Relaxed structures: Mn2OS

One point defect at a time was put into Mn2OS: O vacancy; Mn vacancy. The perfect cell has 28 atoms. Its lattice was held, and the atoms relaxed.

Mn2OS (R-3m), spin-polarized, not the ground state, relaxed in PBEsol (VASP):
{"group": "R-3m", "cell": {"a": 3.238, "c": 16.179}, "sites": [["Mn", "6c", 0, 0, 0.2367], ["O", "3b", 0, 0, 0.5], ["S", "3a", 0, 0, 0]]}

A neutral O vacancy in Mn2OS (R-3m), 28-atom cell, spin-polarized, not the ground state, relaxed in PBEsol (VASP):
{"group": "R-3", "cell": {"a": 8.566, "c": 16.179}, "sites": [["Mn", "6c", 0, 0, 0.2627], ["Mn", "18f", 0.0443, 0.8165, 0.9336], ["Mn", "18f", 0.0484, 0.8069, 0.4046], ["O", "18f", 0.0441, 0.8092, 0.6664], ["S", "3b", 0, 0, 0.5], ["S", "18f", 0.0437, 0.8097, 0.1637]]}

A neutral Mn vacancy in Mn2OS (R-3m), 28-atom cell, spin-polarized, not the ground state, relaxed in PBEsol (VASP):
{"group": "R3", "cell": {"a": 8.566, "c": 16.179}, "sites": [["Mn", "3a", 0, 0, 0.0915], ["Mn", "9b", 0.0398, 0.8126, 0.7583], ["Mn", "9b", 0.0524, 0.8099, 0.2864], ["Mn", "9b", 0.1385, 0.4212, 0.6189], ["Mn", "9b", 0.1504, 0.4307, 0.0973], ["O", "3a", 0, 0, 0.3559], ["O", "9b", 0.0453, 0.8059, 0.0228], ["O", "9b", 0.1206, 0.4073, 0.3618], ["S", "3a", 0, 0, 0.8601], ["S", "9b", 0.0471, 0.8103, 0.5216], ["S", "9b", 0.1454, 0.4298, 0.857]]}
